Orthorhombic Pt8ZnIn5Ga2 from first principles

This crystal was derived from Pt4Zn3Ga (I4/mmm) by replacing 83.3% of the Zn by In in an ordered pattern.

Method
The DFT code relaxed the cell in r2SCAN, with the DFT code's soft PAW datasets, plane waves to 500 eV, Gaussian smearing of 0.1 eV. A copy was also relaxed with PBEsol and the machine-learned potential PET-OMAD-S.

Computing times, on virtual CPUs of a shared AMD EPYC server
Method | k-points | One run
r2SCAN | 8×9×9 | 4.3 min on 4 CPUs
PBEsol | 8×9×9 | 5.2 min on 2 CPUs
PET-OMAD-S | n/a | under 1 s on 1 CPU
One run is the wall time to compute the 16-atom cell from scratch, at fixed geometry with those k-points, plus any analysis of its bands, orbitals and charges, which differs between methods.

The cell's proportions changed by 47% as it relaxed. A machine-learned potential finds that this structure, once disturbed, distorts and gains at least 37 meV per atom. The density of states is a broadened average over interpolated bands, and can be 20% or more from the value at the Fermi level itself. The k-mesh alone changes the proportions of a cell here by 3.4%, so axial ratios and single lattice constants are uncertain by about that much.

Structure
data_Pt8ZnIn5Ga2
_symmetry_space_group_name_H-M 'Amm2'
_symmetry_Int_Tables_number 38
_cell_length_a 6.79
_cell_length_b 6.809
_cell_length_c 11.547
_cell_angle_alpha 90
_cell_angle_beta 90
_cell_angle_gamma 90
loop_
_atom_site_label
_atom_site_fract_x
_atom_site_fract_y
_atom_site_fract_z
In1 0 0 0.0047
In2 0.5 0 0.4997
In3 0 0 0.7512
In4 0.5 0 0.2432
Zn1 0.5 0 0.7449
In5 0 0 0.2644
Ga1 0 0 0.5037
Ga2 0.5 0 0.9974
Pt1 0.2718 0.2703 0.375
Pt2 0.2481 0.2584 0.1227

Stability
At 0 K, PET-OMAD-S finds a vibration that is very soft or unstable.

Properties
Method | Formation energy (eV/atom) | Volume per atom (Å³) | Density of states within 0.4 eV of E_F (states/eV per atom)
r2SCAN | −0.471 | 16.68 | 0.31
PBEsol | −0.413 | 16.44 | 0.34
PET-OMAD-S | −0.407 | 16.42 | n/a

It has no band gap in r2SCAN, and the states at the Fermi level are mainly Pt d and In p.